Relaxed structures: CsAuO

In CsAuO, every Au atom was replaced by Li or Ag. Each began in the structure of CsAuO, and the atoms and the lattice relaxed within its symmetry.

CsAgO (Cmcm), held on the lattice of CsAuO, relaxed in PBEsol (VASP):
{"group": "Cmcm", "cell": {"a": 5.79, "b": 10.566, "c": 5.831}, "sites": [["Ag", "4b", 0, 0.5, 0], ["Cs", "4c", 0, 0.1935, 0.75], ["O", "4c", 0, 0.3666, 0.25]]}
